Relaxed structures: YbIn

One point defect at a time was put into YbIn: He interstitial; Xe interstitial. The perfect cell has 32 atoms. Its lattice was held, and the atoms relaxed.

YbIn (Pm-3m), relaxed in r2SCAN:
{"group": "Pm-3m", "cell": {"a": 3.771}, "sites": [["In", "1b", 0.5, 0.5, 0.5], ["Yb", "1a", 0, 0, 0]]}

A neutral He interstitial in YbIn (Pm-3m), 32-atom cell, relaxed in r2SCAN:
{"group": "Fmm2", "cell": {"a": 15.085, "b": 15.085, "c": 15.085}, "sites": [["He", "4a", 0, 0, 0.3769], ["In", "8c", 0, 0.1275, 0.0045], ["In", "8c", 0, 0.1275, 0.7493], ["In", "8c", 0, 0.1299, 0.5069], ["In", "8c", 0, 0.13, 0.2469], ["In", "16e", 0.2476, 0.1251, 0.7519], ["In", "16e", 0.2476, 0.1251, 0.0019], ["Yb", "8d", 0.1216, 0, 0.8769], ["Yb", "8d", 0.1249, 0, 0.1283], ["Yb", "8d", 0.1249, 0, 0.6255], ["Yb", "8d", 0.1358, 0, 0.3769], ["Yb", "16e", 0.1248, 0.2486, 0.3769], ["Yb", "16e", 0.1286, 0.25, 0.6269]]}

A neutral He interstitial in YbIn (Pm-3m), 32-atom cell, relaxed in PBEsol:
{"group": "Fmm2", "cell": {"a": 14.912, "b": 14.912, "c": 14.912}, "sites": [["He", "4a", 0, 0, 0.377], ["In", "8c", 0, 0.1273, 0.0044], ["In", "8c", 0, 0.1273, 0.7494], ["In", "8c", 0, 0.1297, 0.247], ["In", "8c", 0, 0.1297, 0.5068], ["In", "16e", 0.2477, 0.1251, 0.0019], ["In", "16e", 0.2477, 0.1252, 0.7518], ["Yb", "8d", 0.1218, 0, 0.8768], ["Yb", "8d", 0.125, 0, 0.1282], ["Yb", "8d", 0.125, 0, 0.6256], ["Yb", "8d", 0.1359, 0, 0.3769], ["Yb", "16e", 0.1247, 0.2487, 0.3769], ["Yb", "16e", 0.1284, 0.25, 0.1269]]}

A neutral Xe interstitial in YbIn (Pm-3m), 32-atom cell, relaxed in r2SCAN:
{"group": "Fmm2", "cell": {"a": 15.085, "b": 15.085, "c": 15.085}, "sites": [["In", "8c", 0, 0.1168, 0.9992], ["In", "8c", 0, 0.1265, 0.2543], ["In", "8c", 0, 0.1281, 0.7393], ["In", "8c", 0, 0.1891, 0.5015], ["In", "16e", 0.2424, 0.1272, 0.4975], ["In", "16e", 0.2485, 0.1237, 0.7487], ["Xe", "4a", 0, 0, 0.4956], ["Yb", "8d", 0.1237, 0, 0.8731], ["Yb", "8d", 0.1261, 0, 0.1229], ["Yb", "8d", 0.1363, 0, 0.634], ["Yb", "8d", 0.1375, 0, 0.36], ["Yb", "16e", 0.1308, 0.2426, 0.8666], ["Yb", "16e", 0.1332, 0.241, 0.1305]]}

A neutral Xe interstitial in YbIn (Pm-3m), 32-atom cell, relaxed in PBEsol:
{"group": "Fmm2", "cell": {"a": 14.912, "b": 14.912, "c": 14.912}, "sites": [["In", "8c", 0, 0.1164, 0.9993], ["In", "8c", 0, 0.1262, 0.2541], ["In", "8c", 0, 0.1279, 0.7393], ["In", "8c", 0, 0.1886, 0.5019], ["In", "16e", 0.2425, 0.1268, 0.4974], ["In", "16e", 0.2483, 0.1229, 0.7488], ["Xe", "4a", 0, 0, 0.4954], ["Yb", "8d", 0.1236, 0, 0.873], ["Yb", "8d", 0.1264, 0, 0.123], ["Yb", "8d", 0.1355, 0, 0.6331], ["Yb", "8d", 0.1368, 0, 0.3605], ["Yb", "16e", 0.131, 0.2428, 0.8663], ["Yb", "16e", 0.1338, 0.2409, 0.1309]]}
